La2YP2 (P4/mbm)

This crystal was built from La2YSb2 (P4/mbm) by replacing Sb by P.

Method
The geometry is from r2SCAN (VASP, 450 eV cutoff) under symmetry constraints. Values from PBEsol (VASP) and the machine-learned potential PET-OMAD-S follow a separate relaxation.

Computing times, on virtual CPUs of a shared Intel Xeon server
Method | k-points | One run
r2SCAN (VASP) | 4×4×8 | 1.7 min on 12 CPUs
PBEsol (VASP) | 4×4×8 | 3.5 min on 2 CPUs
PET-OMAD-S | n/a | under 1 s on 1 CPU
One run is the wall time to compute the 10-atom cell from scratch, at fixed geometry with those k-points, plus any analysis of its bands, orbitals and charges, which differs between methods.

The formation energy's elemental references include orthorhombic P. The density of states is a broadened average over interpolated bands, and can be 20% or more from the value at the Fermi level itself.

Structure
The crystal is tetragonal (P4/mbm). Its primitive cell in fractional coordinates:
a, b, c = 7.89, 7.89, 4.134 Å; α, β, γ = 90°, 90°, 90°
Y 0 0 0.5
Y 0.5 0.5 0.5
P 0.3381 0.8381 0.5
P 0.6619 0.1619 0.5
P 0.1619 0.3381 0.5
P 0.8381 0.6619 0.5
La 0.1486 0.6486 0
La 0.8514 0.3514 0
La 0.3514 0.1486 0
La 0.6486 0.8514 0

Stability
At 0 K, PET-OMAD-S finds it unstable, with imaginary vibration in a supercell of 20 atoms (down to 26i cm⁻¹).

Properties
Property | r2SCAN | PBEsol | PET-OMAD-S
Formation energy (eV/atom) | −1.436 | −1.293 | −1.256
Volume per atom (Å³) | 25.74 | 24.47 | 24.58
Bulk modulus (GPa) | n/a | n/a | 72
Density of states within 0.4 eV of E_F (states/eV per atom) | 0.74 | 0.78 | n/a

It has no band gap in r2SCAN, and the states at the Fermi level are mainly La d and Y d. r2SCAN in the program GPAW has no result, as it didn't converge within the allowed steps.